Mn4CoVO8 (P-1)

The starting structure is that of VMn5O8 (P-1), with the Mn on one of its sites replaced by Co.

VASP relaxed the atoms and the lattice in PBE+U, with PBE PAW potentials (O, V_pv, Mn_pv, Co), a 520 eV cutoff, Gaussian smearing of 0.05 eV, U = 3.25 eV on V d, U = 3.9 eV on Mn d, U = 3.32 eV on Co d and 4×4×2 k-points along the computed cell's own vectors. r2SCAN was run once at that geometry, with no U, from the same starting spins. The spins are collinear and spin–orbit coupling is left out, so no moment has an orbital part. An atom's moment is the part within a sphere round it, so the atoms' moments needn't add up to the cell's. In a test, such moments on V to Ni lay typically 0.2 to 0.4 μB from measured ordered moments. In a test, a search of spin orders like the one below ended with antiparallel spins for three in four known antiferromagnets, and with parallel ones for seven in eight ferromagnets.

Computing times, on virtual CPUs of a shared Intel Xeon server
Method | k-points | Work | Runs | Total CPU time
PBE+U (VASP) | 4×4×2 | 1 cell of 28 atoms, relaxed | 21 | 47 h
r2SCAN (VASP) | 4×4×2 | 1 cell of 28 atoms, fixed geometry | 1 | 3.9 h
A total includes any relaxation, mostly from another method's geometry, and further runs for band edges, spin states, other properties or references, whose cells and meshes can differ.

The PBE+U formation energy is against the pure elements, each relaxed by the same method but with no U on V, Mn or Co. It includes the fitted corrections of Wang et al. (2021) that the Materials Project uses: −0.687 eV for each O, −1.700 eV for each V, −1.668 eV for each Mn and −1.638 eV for each Co. In a test on known compounds, such values lay typically 0.05 eV per atom from measured enthalpies, and over 0.18 in one case of ten. It doesn't show whether the crystal is stable against other compounds.

The crystal is triclinic, P-1 (No. 2), with a = 5.428 Å, b = 6.247 Å, c = 10.328 Å, α = 106.8°, β = 98.9°, γ = 90.8°. These and the sites are of the conventional cell, and the computed one has 28 atoms.

Element | Site | Position | Spin moment in PBE+U (μB) | Spin moment in r2SCAN (μB)
O | 2i | 0.6294, 0.4087, 0.3687 | −0.01 | 0.02
O | 2i | 0.3677, 0.0442, 0.6313 | −0.01 | 0.01
O | 2i | 0.8847, 0.3450, 0.1194 | 0.00 | −0.02
O | 2i | 0.1033, 0.2091, 0.8933 | 0.05 | 0.03
O | 2i | 0.3943, 0.5729, 0.1333 | −0.04 | −0.04
O | 2i | 0.3328, 0.0559, 0.1066 | 0.02 | 0.01
O | 2i | 0.0841, 0.1846, 0.3674 | −0.01 | 0.02
O | 2i | 0.1354, 0.6962, 0.3857 | 0.01 | 0.03
V | 2i | 0.8007, 0.2136, 0.4287 | 0.38 | 0.44
Mn | 2i | 0.2435, 0.3649, 0.7360 | 4.57 | 4.45
Mn | 2i | 0.2567, 0.8906, 0.2590 | 4.57 | 4.45
Mn | 2i | 0.2505, 0.3769, 0.2595 | 4.57 | 4.46
Mn | 1a | 0, 0, 0 | −3.88 | −3.73
Mn | 1c | 0, 1/2, 0 | −3.84 | −3.69
Co | 2i | 0.5043, 0.2544, 0.0055 | −2.69 | −2.63

Property | Method and value
Net spin moment of the 28-atom cell | PBE+U gives 16.00 μB, r2SCAN gives 16.00 μB
Formation energy | PBE+U gives −2.035 eV/atom
Volume | PBE+U gives 11.81 Å³ per atom

In PBE+U the state given has antiparallel spins that don't cancel, and a gap at the computed k-points. Its spins started with sizes of 3 μB on V, 5 μB on Mn and 4 μB on Co. The crystal was first relaxed from a start with parallel spins, and two other patterns of signs were then tried at that geometry. The lower lay 21 meV per atom of Co, Mn or V below the first state, so it was relaxed in its turn and is the one given. The first had parallel spins, with a net moment of 44.00 μB for this cell. An order that wasn't tried may lie lower. The same was done from low starting moments on Co, which ended 58 meV per atom higher, with up to 1.1 μB on Co. The relaxation kept the symmetry of the atoms and their starting spins. Any distortions of under 0.02 Å were then averaged out.